Relaxed structures: SnSi9

One point defect at a time was put into SnSi9: Si vacancy (site 3 of 9); Si vacancy (site 8 of 9). The perfect cell has 30 atoms. Its lattice was held, and the atoms relaxed.

SnSi9 (Cm), relaxed in r2SCAN (VASP):
{"group": "Cm", "cell": {"a": 12.997, "b": 3.92, "c": 9.61, "beta": 119.37}, "sites": [["Si", "2a", 0.0042, 0, 0.2536], ["Si", "2a", 0.0861, 0.5, 0.8759], ["Si", "2a", 0.0958, 0.5, 0.6388], ["Si", "2a", 0.2041, 0, 0.321], ["Si", "2a", 0.2973, 0.5, 0.7037], ["Si", "2a", 0.3031, 0.5, 0.4613], ["Si", "2a", 0.3964, 0, 0.8466], ["Si", "2a", 0.4151, 0, 0.1035], ["Si", "2a", 0.4971, 0.5, 0.4951], ["Sn", "2a", 0.2009, 0, 0.0505]]}

A neutral Si vacancy (site 3 of 9) in SnSi9 (Cm), 30-atom cell, relaxed in r2SCAN (VASP):
29
Lattice="6.4983 -5.8804 0.0051 6.4983 5.8804 0.0051 -4.7194 0 8.3716" pbc="T T T"
Si 4.694 -0.183 1.006
Si 4.694 4.103 1.006
Si 7.035 -0.014 1.259
Si 7.035 3.934 1.259
Si 6.945 -3.92 1.377
Si 7.724 1.96 2.416
Si 7.638 -1.954 2.5
Si 1.14 -0.006 2.495
Si 3.602 -3.92 2.926
Si 3.476 -0.023 3.013
Si 3.476 3.943 3.013
Si 4.071 -1.989 4.215
Si 10.569 0.029 4.22
Si 4.1 1.96 4.187
Si 6.422 -1.939 4.539
Si -0.077 -0.021 4.534
Si 6.495 1.96 4.462
Si 0.563 -1.985 5.695
Si 7.062 0.025 5.7
Si 0.518 1.96 5.688
Si 2.81 1.96 6.216
Si 2.851 -1.977 6.257
Si 9.35 0.017 6.262
Si 3.304 0.014 7.481
Si 3.304 3.906 7.481
Si 3.212 -3.92 7.574
Sn -0.658 -2.387 7.974
Sn 5.84 0.427 7.979
Sn -0.703 1.96 7.993

A neutral Si vacancy (site 3 of 9) in SnSi9 (Cm), 30-atom cell, relaxed in PBE (GPAW):
29
Lattice="6.5415 -5.92 0.0053 6.5415 5.92 0.0053 -4.7506 0 8.4276" pbc="T T T"
Si 4.727 -0.176 1.02
Si 4.727 4.123 1.02
Si 7.084 -0.011 1.271
Si 7.084 3.958 1.271
Si 6.96 -3.947 1.377
Si 7.781 1.973 2.437
Si 7.686 -1.972 2.511
Si 1.144 -0.002 2.506
Si 3.64 -3.947 2.911
Si 3.496 -0.02 3.038
Si 3.496 3.967 3.038
Si 4.095 -2.009 4.236
Si 10.636 0.035 4.241
Si 4.129 1.973 4.221
Si 6.54 1.973 4.496
Si 6.462 -1.953 4.564
Si -0.079 -0.021 4.559
Si 0.566 -1.996 5.736
Si 7.107 0.023 5.742
Si 0.522 1.973 5.722
Si 2.871 -1.991 6.295
Si 9.413 0.018 6.3
Si 2.831 1.973 6.262
Si 3.33 0.013 7.534
Si 3.33 3.933 7.534
Si 3.228 -3.947 7.624
Sn -0.653 -2.402 8.046
Sn -0.709 1.973 8.044
Sn 5.888 0.429 8.051

A neutral Si vacancy (site 8 of 9) in SnSi9 (Cm), 30-atom cell, spin-polarized, relaxed in r2SCAN (VASP):
29
Lattice="6.4983 -5.8804 0.0051 6.4983 5.8804 0.0051 -4.7194 0 8.3716" pbc="T T T"
Si 4.817 -3.92 1.043
Si 4.781 0.015 1.134
Si 4.781 3.906 1.134
Si 7.148 -3.92 1.303
Si 7.126 0 1.269
Si 7.126 3.92 1.269
Si 7.771 -1.963 2.499
Si 1.273 0.003 2.494
Si 7.748 1.96 2.456
Si 3.558 -3.92 3.009
Si 3.562 0.031 3.135
Si 3.562 3.889 3.135
Si 4.143 -1.963 4.23
Si -2.355 0.003 4.225
Si 6.503 -1.96 4.507
Si 0.005 0 4.501
Si 6.536 1.96 4.472
Si 0.612 -1.968 5.672
Si 7.11 0.008 5.677
Si 0.637 1.96 5.67
Si 2.925 1.96 6.112
Si 2.912 -1.973 6.25
Si 9.41 0.013 6.255
Si 3.371 -3.92 7.516
Si 3.353 0.027 7.454
Si 3.353 3.893 7.454
Sn -0.613 -1.947 7.962
Sn 5.886 -0.013 7.967
Sn -0.576 1.96 7.969

A neutral Si vacancy (site 8 of 9) in SnSi9 (Cm), 30-atom cell, spin-polarized, relaxed in PBE (GPAW):
29
Lattice="6.5415 -5.92 0.0053 6.5415 5.92 0.0053 -4.7506 0 8.4276" pbc="T T T"
Si 4.844 -3.947 1.051
Si 4.811 0.009 1.162
Si 4.811 3.937 1.162
Si 7.198 -3.947 1.317
Si 7.175 -0.002 1.275
Si 7.175 3.948 1.275
Si 7.839 -1.977 2.518
Si 1.297 0.003 2.512
Si 7.782 1.973 2.476
Si 3.572 -3.947 3.033
Si 3.603 0.072 3.197
Si 3.603 3.875 3.197
Si -2.373 0.001 4.246
Si 4.168 -1.974 4.252
Si 6.548 -1.974 4.531
Si 0.007 0.001 4.526
Si 6.521 1.973 4.496
Si 0.609 -1.988 5.702
Si 7.15 0.014 5.707
Si 0.657 1.973 5.7
Si 2.979 1.973 6.104
Si 2.931 -1.991 6.288
Si 9.473 0.018 6.294
Si 3.365 0.034 7.492
Si 3.365 3.913 7.492
Si 3.398 -3.947 7.569
Sn -0.623 -1.954 8.014
Sn 5.918 -0.019 8.019
Sn -0.563 1.973 8.027
